Relaxed structures from a DFT study of interstitial Ni in AlN (P63mc)

They can include metastable forms and reference structures, such as a clean host or a free molecule. Learned potentials proposed many of the starting structures, and made any amorphous part.

A periodic cell (Al32N32Ni), relaxed in DD-RSH-CAM:
65
Lattice="7.7677 2.6908 -4.9791 -1.5535 8.0724 -4.9791 7.7677 2.6908 4.9791" pbc="T T T"
Ni 6.221 10.756 -8.464
N 7.865 9.813 -8.05
N 4.565 9.822 -8.05
Al 6.216 8.874 -7.409
N 4.663 6.279 -5.571
N 7.77 6.296 -5.591
N 3.1 8.962 -5.56
N 9.333 8.963 -5.565
N 10.861 11.651 -5.591
N 6.214 8.956 -5.544
Al 7.766 4.512 -5.015
Al 3.111 7.171 -4.979
Al 6.215 7.162 -4.967
Al 9.321 7.175 -4.98
Al 4.653 9.864 -4.984
Al 7.777 9.861 -4.985
Al 10.876 9.867 -4.98
Al 12.403 12.546 -5.015
N 1.565 4.471 -3.083
N 4.631 4.502 -3.083
N 10.9 4.506 -3.087
N 7.761 4.589 -3.071
N 3.126 7.173 -3.083
N 6.213 7.187 -3.081
N 9.324 7.186 -3.084
N 12.417 7.182 -3.082
N 13.977 9.835 -3.087
N 4.659 9.872 -3.089
N 7.77 9.866 -3.087
N 10.868 9.859 -3.084
Al 3.101 3.576 -2.489
Al 1.593 6.256 -2.483
Al 4.668 6.291 -2.489
Al 7.77 6.317 -2.479
Al 10.874 6.291 -2.489
Al 3.116 8.965 -2.506
Al 6.212 8.976 -2.509
Al 9.324 8.968 -2.503
Al 12.418 8.964 -2.489
Al 10.842 11.64 -2.479
Al 6.133 3.635 -2.431
Al 9.406 3.634 -2.43
N 1.566 0.904 -0.62
N 3.107 3.588 -0.591
N 6.199 3.597 -0.563
N 9.333 3.595 -0.565
N 4.661 6.279 -0.591
N 7.771 6.288 -0.582
N 10.875 6.277 -0.592
N 13.964 6.289 -0.621
N 6.214 8.955 -0.62
N 9.341 8.958 -0.61
Al 3.104 1.795 -0.008
Al 4.643 4.495 0.012
Al 7.766 4.494 -0.005
Al 10.887 4.491 0.012
Al 6.212 7.178 -0.008
Al 9.327 7.175 0
Al 12.425 7.178 -0.008
Al 7.796 9.851 -0.037
N 7.762 4.484 1.891
N 10.864 4.481 1.898
Al 6.206 3.593 2.47
Al 9.315 3.587 2.47
Al 7.777 6.274 2.474

A periodic cell (Al32N32Ni, charge -1, net moment 1 μB), relaxed in DD-RSH-CAM:
65
Lattice="7.7677 2.6908 -4.9791 -1.5535 8.0724 -4.9791 7.7677 2.6908 4.9791" pbc="T T T"
Ni 6.224 10.758 -8.43
N 4.568 9.812 -7.982
N 7.873 9.807 -7.979
Al 6.221 8.875 -7.392
N 4.637 6.29 -5.574
N 7.773 6.257 -5.579
N 3.099 8.962 -5.551
N 9.352 8.952 -5.551
N 10.897 11.667 -5.579
N 6.225 8.935 -5.527
Al 7.764 4.401 -4.997
Al 6.218 7.13 -4.976
Al 3.083 7.179 -4.969
Al 9.317 7.157 -4.975
Al 4.657 9.856 -5.002
Al 7.79 9.854 -5
Al 10.889 9.879 -4.974
Al 12.499 12.602 -4.997
N 1.565 4.467 -3.073
N 4.634 4.501 -3.089
N 10.903 4.508 -3.084
N 3.129 7.175 -3.073
N 6.213 7.166 -3.104
N 9.316 7.193 -3.077
N 12.394 7.196 -3.103
N 13.976 9.832 -3.083
N 4.66 9.873 -3.115
N 7.768 9.867 -3.111
N 10.857 9.863 -3.077
N 7.77 4.593 -3.004
Al 3.104 3.572 -2.492
Al 1.6 6.252 -2.466
Al 4.674 6.29 -2.492
Al 7.766 6.319 -2.469
Al 10.864 6.297 -2.49
Al 3.132 8.974 -2.492
Al 6.21 8.96 -2.546
Al 9.306 8.978 -2.487
Al 12.407 8.97 -2.49
Al 10.839 11.642 -2.468
Al 6.139 3.631 -2.42
Al 9.407 3.63 -2.413
N 1.622 0.938 -0.694
N 13.901 6.326 -0.697
N 6.213 8.89 -0.694
N 3.113 3.589 -0.595
N 6.194 3.6 -0.552
N 4.662 6.273 -0.595
N 7.77 6.29 -0.572
N 10.853 6.294 -0.595
N 9.305 8.979 -0.59
N 9.356 3.596 -0.548
Al 3.109 1.797 -0.015
Al 4.637 4.499 0.006
Al 7.775 4.494 -0.023
Al 10.916 4.504 0.003
Al 6.213 7.173 -0.015
Al 9.306 7.195 0.01
Al 12.411 7.186 -0.024
Al 7.7 9.906 -0.018
N 7.761 4.483 1.864
N 10.882 4.491 1.875
Al 6.19 3.602 2.432
Al 9.328 3.596 2.433
Al 7.776 6.255 2.487

A periodic cell (Al32N32Ni, charge -2), relaxed in DD-RSH-CAM:
65
Lattice="7.7677 2.6908 -4.9791 -1.5535 8.0724 -4.9791 7.7677 2.6908 4.9791" pbc="T T T"
N 7.816 9.876 -8.034
N 4.77 9.959 -7.897
Al 6.279 8.972 -7.47
N 3.117 8.967 -5.679
N 4.718 6.255 -5.605
N 7.814 6.254 -5.584
N 6.266 8.936 -5.606
N 9.312 8.948 -5.55
Al 3.103 7.14 -5.179
Al 4.692 9.892 -5.18
Al 4.664 4.506 -4.95
Al 7.795 4.488 -4.959
Al 6.256 7.154 -5.01
Al 9.335 7.154 -4.959
Al 7.753 9.857 -4.951
Al 0.025 7.172 -4.947
Al 10.785 9.793 -4.787
Al 12.449 12.674 -4.789
N 10.827 11.689 -4.677
N 4.738 9.981 -3.351
N 3.048 7.057 -3.35
N 6.309 7.123 -3.158
N 1.547 4.497 -3.063
N 4.664 4.526 -3.061
N 7.823 4.491 -3.069
N 10.932 4.456 -3.109
N 9.347 7.127 -3.069
N 12.447 7.134 -3.054
N 7.737 9.847 -3.061
N 14.005 9.855 -3.052
N 10.85 9.73 -2.917
Al 3.276 8.876 -2.778
Al 10.855 11.675 -2.71
Al 0.027 3.576 -2.48
Al 9.382 3.584 -2.479
Al 6.236 3.68 -2.463
Al 10.911 6.232 -2.476
Al 1.596 6.296 -2.508
Al 7.792 6.267 -2.485
Al 4.639 6.449 -2.48
Al 6.059 8.906 -2.48
Al 9.254 8.908 -2.463
Al 12.459 8.917 -2.49
Al 3.11 3.638 -2.443
Ni 4.368 8.242 -0.996
N 1.555 0.88 -0.557
N 3.126 3.599 -0.554
N 9.333 3.589 -0.571
N 6.229 3.658 -0.617
N 7.787 6.269 -0.574
N 10.881 6.27 -0.567
N 13.997 6.302 -0.572
N 9.271 8.925 -0.617
N 4.665 6.23 -0.478
N 6.262 8.995 -0.477
Al 3.14 1.777 -0.057
Al 4.679 4.47 0.033
Al 7.772 4.478 0.023
Al 6.244 7.162 0.049
Al 9.331 7.18 0.022
Al 10.828 4.512 0.143
N 7.755 4.489 1.917
N 10.74 4.566 2.034
Al 6.223 3.546 2.471
Al 9.281 3.565 2.534

A periodic cell (Al32N32Ni, charge -1, atomic moments summing to 0.5 μB), relaxed in r2SCAN:
65
Lattice="7.7677 2.6908 -4.9791 -1.5535 8.0724 -4.9791 7.7677 2.6908 4.9791" pbc="T T T"
N 4.649 9.905 -8.01
N 7.776 9.874 -8.04
Al 6.217 8.98 -7.492
N 4.666 6.282 -5.606
N 7.803 6.258 -5.594
N 9.285 8.941 -5.577
N 3.105 8.97 -5.603
N 6.214 8.963 -5.606
N 10.771 11.719 -5.486
Al 4.652 4.511 -4.98
Al 7.791 4.485 -4.979
Al 0.038 7.194 -4.956
Al 3.1 7.168 -5.043
Al 6.238 7.161 -5.043
Al 9.332 7.154 -4.979
Al 4.663 9.876 -5.043
Al 7.74 9.861 -4.981
Al 10.774 9.816 -4.894
Al 12.421 12.668 -4.895
N 3.036 7.133 -3.194
N 6.296 7.128 -3.194
N 4.662 9.948 -3.194
N 1.551 4.483 -3.085
N 4.654 4.514 -3.088
N 7.794 4.474 -3.085
N 10.896 4.472 -3.079
N 9.344 7.157 -3.085
N 12.426 7.164 -3.061
N 7.739 9.857 -3.088
N 10.835 9.856 -3.031
N 14.005 9.853 -3.034
Al 0.029 3.571 -2.484
Al 3.113 3.607 -2.484
Al 6.21 3.639 -2.488
Al 9.348 3.584 -2.479
Al 1.553 6.276 -2.505
Al 7.784 6.269 -2.515
Al 10.891 6.257 -2.479
Al 4.663 6.368 -2.508
Al 3.18 8.927 -2.51
Al 6.137 8.922 -2.508
Al 9.274 8.947 -2.488
Al 12.42 8.961 -2.513
Al 10.852 11.673 -2.512
Ni 4.652 8.077 -0.961
N 1.571 0.9 -0.588
N 3.113 3.57 -0.588
N 6.215 3.599 -0.616
N 9.301 3.587 -0.583
N 7.803 6.258 -0.603
N 10.865 6.296 -0.583
N 13.987 6.323 -0.597
N 9.311 8.962 -0.617
N 4.658 6.172 -0.509
N 6.305 9.024 -0.508
Al 3.122 1.785 0.004
Al 4.662 4.442 0.023
Al 7.756 4.471 -0.002
Al 10.827 4.512 0.026
Al 9.326 7.191 -0.002
Al 6.303 7.124 0.078
N 7.767 4.487 1.894
N 10.843 4.503 1.919
Al 6.216 3.589 2.474
Al 9.307 3.572 2.495
